Triclinic Ga6AsP4N from first principles

Ga6AsP4N was derived from GaP (F-43m) by replacing 33.3% of the P by N in an ordered pattern, then replacing 50% of the N by As in an ordered pattern.

Method
Quantum ESPRESSO relaxed the cell in PBE, with GBRV 1.5 ultrasoft PBE pseudopotentials, cutoffs of 50 Ry for the orbitals and 400 Ry for the density, and Gaussian smearing of 0.02 eV. That geometry also served for the hybrid HSE06@PBE (GPAW).

Computing times, on virtual CPUs of a shared server
Method | k-points | One run
PBE (Quantum ESPRESSO) | 5×5×4 | 3.7 min on 16 CPUs
LAK (VASP) | 5×5×4 | not given
HSE06@PBE (GPAW) | 3×3×2 | not given
One run is the wall time to compute the 12-atom cell from scratch, at fixed geometry with those k-points, plus any analysis of its bands, orbitals and charges, which differs between methods.

The formation energy's elemental references include orthorhombic P.

Structure
data_Ga6AsP4N
_symmetry_space_group_name_H-M 'P1'
_symmetry_Int_Tables_number 1
_cell_length_a 6.582
_cell_length_b 6.582
_cell_length_c 6.594
_cell_angle_alpha 80.58
_cell_angle_beta 60.07
_cell_angle_gamma 70.81
loop_
_atom_site_label
_atom_site_fract_x
_atom_site_fract_y
_atom_site_fract_z
As1 0.8714 0.3747 0.0102
P1 0.0406 0.8758 0.6706
P2 0.2057 0.373 0.3309
P3 0.3772 0.8754 0.997
P4 0.5494 0.3745 0.6534
N1 0.7066 0.8761 0.3379
Ga1 0.9674 0.9811 0.0451
Ga2 0.1749 0.499 0.6565
Ga3 0.3729 0.9854 0.3346
Ga4 0.4927 0.4986 0.9962
Ga5 0.6744 0.9902 0.6263
Ga6 0.8168 0.5462 0.3413

Properties
Property | PBE | HSE06@PBE
Band gap (eV) | 0.11 | 0.76
Formation energy (eV/atom) | −0.328 | n/a
Volume per atom (Å³) | 19.48 | n/a

The PBE gap is so narrow that the bands may be crossed or inverted.

Stability
At 0 K, the machine-learned potential PET-MAD-S 1.6 finds no imaginary vibration at the zone centre. Its PBE energy of mixing from Ga3P2N and Ga3AsP2 in the Cc structure is +34 meV/atom.